Relaxed structures: Co2CuSn4

In Co2CuSn4, a fraction x of the Cu atoms was replaced by Ag. Every composition used one cell of 14 atoms with 2 of these sites, and the atoms and the lattice relaxed.

Co2CuSn4 (C2/m), relaxed in r2SCAN (VASP):
{"group": "C2/m", "cell": {"a": 7.123, "b": 4.108, "c": 9.113, "beta": 105.03}, "sites": [["Co", "4i", 0.0951, 0, 0.2873], ["Cu", "2a", 0, 0, 0], ["Sn", "4i", 0.1152, 0.5, 0.8443], ["Sn", "4i", 0.2003, 0, 0.6007]]}

Co2CuSn4 (C2/m), relaxed in PBEsol (VASP):
{"group": "C2/m", "cell": {"a": 7.074, "b": 4.087, "c": 9.06, "beta": 105.0}, "sites": [["Co", "4i", 0.0952, 0, 0.2869], ["Cu", "2a", 0, 0, 0], ["Sn", "4i", 0.1153, 0.5, 0.8461], ["Sn", "4i", 0.2006, 0, 0.6012]]}

Co4CuAgSn8 (C2/m), relaxed in PBEsol (VASP):
{"group": "C2/m", "cell": {"a": 17.908, "b": 4.112, "c": 7.14, "beta": 97.62}, "sites": [["Ag", "2a", 0, 0, 0], ["Co", "4i", 0.1443, 0.5, 0.5501], ["Co", "4i", 0.1482, 0, 0.0498], ["Cu", "2d", 0, 0.5, 0.5], ["Sn", "4i", 0.0803, 0, 0.6872], ["Sn", "4i", 0.0841, 0.5, 0.2012], ["Sn", "4i", 0.2, 0.5, 0.8993], ["Sn", "4i", 0.2006, 0, 0.4012]]}

Co2AgSn4 (C2/m), relaxed in r2SCAN (VASP) (doubtful: the k-mesh, or the interpolation on it, may be too coarse):
{"group": "C2/m", "cell": {"a": 7.256, "b": 4.164, "c": 9.39, "beta": 105.04}, "sites": [["Ag", "2a", 0, 0, 0], ["Co", "4i", 0.0982, 0, 0.2986], ["Sn", "4i", 0.1077, 0.5, 0.8186], ["Sn", "4i", 0.1991, 0, 0.5975]]}

Co2AgSn4 (C2/m), relaxed in PBEsol (VASP) (doubtful: the k-mesh, or the interpolation on it, may be too coarse):
{"group": "C2/m", "cell": {"a": 7.192, "b": 4.132, "c": 9.321, "beta": 104.99}, "sites": [["Ag", "2a", 0, 0, 0], ["Co", "4i", 0.098, 0, 0.2975], ["Sn", "4i", 0.1094, 0.5, 0.8239], ["Sn", "4i", 0.1992, 0, 0.5977]]}
